Relaxed structures: BaRhBiO6

In BaRhBiO6, every Bi atom was replaced by P, As or Sb. Each began in the structure of BaRhBiO6, and the atoms and the lattice relaxed within its symmetry.

BaRhPO6 (P-31c), relaxed in PBEsol (VASP):
{"group": "P-31c", "cell": {"a": 4.925, "c": 11.398}, "sites": [["Ba", "2b", 0, 0, 0], ["O", "12i", 0.0359, 0.4038, 0.3381], ["P", "2c", "1/3", "2/3", 0.25], ["Rh", "2d", "1/3", "2/3", 0.75]]}

BaRhAsO6 (P-31c), spin-polarized, relaxed in PBEsol (VASP):
{"group": "P-31c", "cell": {"a": 5.069, "c": 11.46}, "sites": [["As", "2c", "1/3", "2/3", 0.25], ["Ba", "2b", 0, 0, 0], ["O", "12i", 0.0128, 0.3919, 0.3434], ["Rh", "2d", "1/3", "2/3", 0.75]]}

BaRhSbO6 (P-31c), spin-polarized, relaxed in PBEsol (VASP):
{"group": "P-31c", "cell": {"a": 5.265, "c": 11.438}, "sites": [["Ba", "2b", 0, 0, 0], ["O", "12i", 0.0082, 0.3867, 0.8472], ["Rh", "2d", "1/3", "2/3", 0.75], ["Sb", "2c", "1/3", "2/3", 0.25]]}

BaRhSbO6 (P-31c), held on the lattice of BaRhBiO6, spin-polarized, relaxed in r2SCAN (VASP):
{"group": "P-31c", "cell": {"a": 5.439, "c": 11.414}, "sites": [["Ba", "2b", 0, 0, 0], ["O", "12i", 0.0049, 0.3951, 0.8466], ["Rh", "2d", "1/3", "2/3", 0.75], ["Sb", "2c", "1/3", "2/3", 0.25]]}

BaRhSbO6 (P-31c), held on the lattice of BaRhBiO6, spin-polarized, relaxed in PBEsol (VASP):
{"group": "P-31c", "cell": {"a": 5.432, "c": 11.299}, "sites": [["Ba", "2b", 0, 0, 0], ["O", "12i", 0.0084, 0.3911, 0.8468], ["Rh", "2d", "1/3", "2/3", 0.75], ["Sb", "2c", "1/3", "2/3", 0.25]]}
